Crystal record: Ca2Mg2MnO5 (R-3m)

The starting structure is that of Mg4FeO5 (C2/m), with Fe replaced by Mn, and the Mg on one of its sites replaced by Ca.

Method
VASP relaxed the atoms and the lattice in PBE+U, with PBE PAW potentials (O, Mg, Ca_pv, Mn_pv), a 520 eV cutoff, Gaussian smearing of 0.05 eV, U = 3.9 eV on Mn d and 7×4×7 k-points along the computed cell's own vectors. r2SCAN was run once at that geometry, with no U, from the same starting spins. The spins are collinear and spin–orbit coupling is left out, so no moment has an orbital part. An atom's moment is the part within a sphere round it, so the atoms' moments needn't add up to the cell's. In a test, such moments on V to Ni lay typically 0.2 to 0.4 μB from measured ordered moments. In a test, a search of spin orders like the one below ended with antiparallel spins for three in four known antiferromagnets, and with parallel ones for seven in eight ferromagnets.

Computing times, on virtual CPUs of a shared Intel Xeon server
Method | k-points | Work | Runs | Total CPU time
PBE+U (VASP) | 7×4×7 | 1 cell of 20 atoms, relaxed | 8 | 4.4 h
r2SCAN (VASP) | 7×4×7 | 1 cell of 20 atoms, fixed geometry | 1 | 73 min
A total includes any relaxation, mostly from another method's geometry, and further runs for band edges, spin states, other properties or references, whose cells and meshes can differ.

The PBE+U formation energy is against the pure elements, each relaxed by the same method but with no U on Mn. It includes the fitted corrections of Wang et al. (2021) that the Materials Project uses: −0.687 eV for each O and −1.668 eV for each Mn. In a test on known compounds, such values lay typically 0.05 eV per atom from measured enthalpies, and over 0.18 in one case of ten. It doesn't show whether the crystal is stable against other compounds.

Structure
The crystal is trigonal (R-3m). Its 20-atom cell in JSON:
{"lattice_angstrom": [[2.7807, -1.6055, -0.0244], [2.7807, 4.8165, -0.0244], [1.0416, -1.6055, 13.0804]], "species": ["O", "O", "O", "O", "O", "O", "O", "O", "O", "O", "Mg", "Mg", "Mg", "Mg", "Ca", "Ca", "Ca", "Ca", "Mn", "Mn"], "fractional": [[0.5, 0.0, 0.5], [0.2004, 0.0999, 0.0992], [0.2996, 0.4001, 0.9008], [0.5913, 0.3029, 0.3174], [0.9087, 0.1971, 0.6826], [0.0, 0.5, 0.5], [0.7004, 0.5999, 0.0992], [0.7996, 0.9001, 0.9008], [0.0913, 0.8029, 0.3174], [0.4087, 0.6971, 0.6826], [0.4543, 0.3486, 0.5915], [0.0457, 0.1514, 0.4085], [0.9543, 0.8486, 0.5915], [0.5457, 0.6514, 0.4085], [0.3537, 0.0488, 0.7925], [0.1463, 0.4512, 0.2075], [0.8537, 0.5488, 0.7925], [0.6463, 0.9512, 0.2075], [0.75, 0.25, 0.0], [0.25, 0.75, 0.0]]}

Spin moments in μB, in the same order of atoms:
PBE+U: 0.00 0.02 0.02 0.00 0.00 0.00 −0.02 −0.02 0.00 0.00 0.00 0.00 0.00 0.00 −0.02 −0.02 0.02 0.02 4.60 −4.60
r2SCAN: 0.00 0.04 0.04 0.00 0.00 0.00 −0.04 −0.04 0.00 0.00 0.00 0.00 0.00 0.00 −0.02 −0.02 0.02 0.02 4.51 −4.51

Results
Net spin moment of the 20-atom cell: PBE+U gives 0.00 μB, r2SCAN gives 0.00 μB
Formation energy: PBE+U gives −2.890 eV/atom
Volume: PBE+U gives 11.69 Å³ per atom

In PBE+U the state given has antiparallel spins that cancel, and a gap at the computed k-points. Its spins started with sizes of 5 μB on Mn. The cell was doubled to hold this order. The crystal was first relaxed from a start with parallel spins, and two other patterns of signs were then tried at that geometry. The lower lay 26 meV per atom of Mn below the first state, so it was relaxed in its turn and is the one given. The first had parallel spins, with a net moment of 10.00 μB for this cell. An order that wasn't tried may lie lower. The relaxation kept the symmetry of the atoms and their starting spins. Any distortions of under 0.02 Å were then averaged out. The crystal started in the space group C2/m and ended in R-3m. That change may belong to this one state at 0 K, and need not be seen in a sample.